Relaxed structures: AuCu3

In AuCu3, one Cu atom in 24 was replaced by Nb, Ta or W. All runs used one cell of 32 atoms, in which the atoms and the lattice relaxed.

Nb substituting for Cu in AuCu3 (Pm-3m), 1 in 24, relaxed in r2SCAN:
{"group": "P4/mmm", "cell": {"a": 7.555, "c": 7.442}, "sites": [["Au", "4j", 0.2541, 0.2541, 0], ["Au", "4k", 0.2517, 0.2517, 0.5], ["Cu", "1b", 0, 0, 0.5], ["Cu", "1c", 0.5, 0.5, 0], ["Cu", "1d", 0.5, 0.5, 0.5], ["Cu", "2e", 0, 0.5, 0.5], ["Cu", "2f", 0, 0.5, 0], ["Cu", "8s", 0, 0.253, 0.254], ["Cu", "8t", 0.2515, 0.5, 0.2507], ["Nb", "1a", 0, 0, 0]]}

Nb substituting for Cu in AuCu3 (Pm-3m), 1 in 24, relaxed in PBEsol:
{"group": "P4/mmm", "cell": {"a": 7.518, "c": 7.387}, "sites": [["Au", "4j", 0.2541, 0.2541, 0], ["Au", "4k", 0.2514, 0.2514, 0.5], ["Cu", "1b", 0, 0, 0.5], ["Cu", "1c", 0.5, 0.5, 0], ["Cu", "1d", 0.5, 0.5, 0.5], ["Cu", "2e", 0, 0.5, 0.5], ["Cu", "2f", 0, 0.5, 0], ["Cu", "8s", 0, 0.2531, 0.2534], ["Cu", "8t", 0.2516, 0.5, 0.2509], ["Nb", "1a", 0, 0, 0]]}

Nb substituting for Cu in AuCu3 (Pm-3m), 1 in 24, relaxed in r2SCAN+SOC:
{"group": "P4/mmm", "cell": {"a": 7.547, "c": 7.429}, "sites": [["Au", "4j", 0.2539, 0.2539, 0], ["Au", "4k", 0.2517, 0.2517, 0.5], ["Cu", "1b", 0, 0, 0.5], ["Cu", "1c", 0.5, 0.5, 0], ["Cu", "1d", 0.5, 0.5, 0.5], ["Cu", "2e", 0, 0.5, 0.5], ["Cu", "2f", 0, 0.5, 0], ["Cu", "8s", 0, 0.2531, 0.2542], ["Cu", "8t", 0.2516, 0.5, 0.2506], ["Nb", "1a", 0, 0, 0]]}

Nb substituting for Cu in AuCu3 (Pm-3m), 1 in 24, relaxed in HSE06:
{"group": "P4/mmm", "cell": {"a": 7.616, "c": 7.528}, "sites": [["Au", "4j", 0.2523, 0.2523, 0], ["Au", "4k", 0.2526, 0.2526, 0.5], ["Cu", "1b", 0, 0, 0.5], ["Cu", "1c", 0.5, 0.5, 0], ["Cu", "1d", 0.5, 0.5, 0.5], ["Cu", "2e", 0, 0.5, 0.5], ["Cu", "2f", 0, 0.5, 0], ["Cu", "8s", 0, 0.2509, 0.2548], ["Cu", "8t", 0.2515, 0.5, 0.2494], ["Nb", "1a", 0, 0, 0]]}

Ta substituting for Cu in AuCu3 (Pm-3m), 1 in 24, relaxed in r2SCAN:
{"group": "P4/mmm", "cell": {"a": 7.547, "c": 7.451}, "sites": [["Au", "4j", 0.2534, 0.2534, 0], ["Au", "4k", 0.252, 0.252, 0.5], ["Cu", "1b", 0, 0, 0.5], ["Cu", "1c", 0.5, 0.5, 0], ["Cu", "1d", 0.5, 0.5, 0.5], ["Cu", "2e", 0, 0.5, 0.5], ["Cu", "2f", 0, 0.5, 0], ["Cu", "8s", 0, 0.2516, 0.2539], ["Cu", "8t", 0.2515, 0.5, 0.2504], ["Ta", "1a", 0, 0, 0]]}

Ta substituting for Cu in AuCu3 (Pm-3m), 1 in 24, relaxed in PBEsol:
{"group": "P4/mmm", "cell": {"a": 7.514, "c": 7.391}, "sites": [["Au", "4j", 0.2535, 0.2535, 0], ["Au", "4k", 0.2517, 0.2517, 0.5], ["Cu", "1b", 0, 0, 0.5], ["Cu", "1c", 0.5, 0.5, 0], ["Cu", "1d", 0.5, 0.5, 0.5], ["Cu", "2e", 0, 0.5, 0.5], ["Cu", "2f", 0, 0.5, 0], ["Cu", "8s", 0, 0.252, 0.2535], ["Cu", "8t", 0.2516, 0.5, 0.2506], ["Ta", "1a", 0, 0, 0]]}

Ta substituting for Cu in AuCu3 (Pm-3m), 1 in 24, relaxed in r2SCAN+SOC:
{"group": "P4/mmm", "cell": {"a": 7.541, "c": 7.434}, "sites": [["Au", "4j", 0.2532, 0.2532, 0], ["Au", "4k", 0.252, 0.252, 0.5], ["Cu", "1b", 0, 0, 0.5], ["Cu", "1c", 0.5, 0.5, 0], ["Cu", "1d", 0.5, 0.5, 0.5], ["Cu", "2e", 0, 0.5, 0.5], ["Cu", "2f", 0, 0.5, 0], ["Cu", "8s", 0, 0.2517, 0.2541], ["Cu", "8t", 0.2515, 0.5, 0.2503], ["Ta", "1a", 0, 0, 0]]}

Ta substituting for Cu in AuCu3 (Pm-3m), 1 in 24, relaxed in HSE06:
{"group": "P4/mmm", "cell": {"a": 7.609, "c": 7.539}, "sites": [["Au", "4j", 0.2519, 0.2519, 0], ["Au", "4k", 0.2527, 0.2527, 0.5], ["Cu", "1b", 0, 0, 0.5], ["Cu", "1c", 0.5, 0.5, 0], ["Cu", "1d", 0.5, 0.5, 0.5], ["Cu", "2e", 0, 0.5, 0.5], ["Cu", "2f", 0, 0.5, 0], ["Cu", "8s", 0, 0.25, 0.2546], ["Cu", "8t", 0.2514, 0.5, 0.2494], ["Ta", "1a", 0, 0, 0]]}

W substituting for Cu in AuCu3 (Pm-3m), 1 in 24, relaxed in r2SCAN:
{"group": "P4/mmm", "cell": {"a": 7.544, "c": 7.422}, "sites": [["Au", "4j", 0.2536, 0.2536, 0], ["Au", "4k", 0.2513, 0.2513, 0.5], ["Cu", "1b", 0, 0, 0.5], ["Cu", "1c", 0.5, 0.5, 0], ["Cu", "1d", 0.5, 0.5, 0.5], ["Cu", "2e", 0, 0.5, 0.5], ["Cu", "2f", 0, 0.5, 0], ["Cu", "8s", 0, 0.249, 0.2518], ["Cu", "8t", 0.2504, 0.5, 0.2505], ["W", "1a", 0, 0, 0]]}

W substituting for Cu in AuCu3 (Pm-3m), 1 in 24, relaxed in PBEsol:
{"group": "P4/mmm", "cell": {"a": 7.51, "c": 7.364}, "sites": [["Au", "4j", 0.2535, 0.2535, 0], ["Au", "4k", 0.251, 0.251, 0.5], ["Cu", "1b", 0, 0, 0.5], ["Cu", "1c", 0.5, 0.5, 0], ["Cu", "1d", 0.5, 0.5, 0.5], ["Cu", "2e", 0, 0.5, 0.5], ["Cu", "2f", 0, 0.5, 0], ["Cu", "8s", 0, 0.2495, 0.2516], ["Cu", "8t", 0.2506, 0.5, 0.2506], ["W", "1a", 0, 0, 0]]}

W substituting for Cu in AuCu3 (Pm-3m), 1 in 24, relaxed in r2SCAN+SOC:
{"group": "P4/mmm", "cell": {"a": 7.534, "c": 7.412}, "sites": [["Au", "4j", 0.2535, 0.2535, 0], ["Au", "4k", 0.2513, 0.2513, 0.5], ["Cu", "1b", 0, 0, 0.5], ["Cu", "1c", 0.5, 0.5, 0], ["Cu", "1d", 0.5, 0.5, 0.5], ["Cu", "2e", 0, 0.5, 0.5], ["Cu", "2f", 0, 0.5, 0], ["Cu", "8s", 0, 0.2494, 0.2521], ["Cu", "8t", 0.2504, 0.5, 0.2504], ["W", "1a", 0, 0, 0]]}

W substituting for Cu in AuCu3 (Pm-3m), 1 in 24, relaxed in HSE06:
{"group": "P4/mmm", "cell": {"a": 7.596, "c": 7.523}, "sites": [["Au", "4j", 0.2517, 0.2517, 0], ["Au", "4k", 0.252, 0.252, 0.5], ["Cu", "1b", 0, 0, 0.5], ["Cu", "1c", 0.5, 0.5, 0], ["Cu", "1d", 0.5, 0.5, 0.5], ["Cu", "2e", 0, 0.5, 0.5], ["Cu", "2f", 0, 0.5, 0], ["Cu", "8s", 0, 0.2468, 0.2529], ["Cu", "8t", 0.2501, 0.5, 0.2491], ["W", "1a", 0, 0, 0]]}
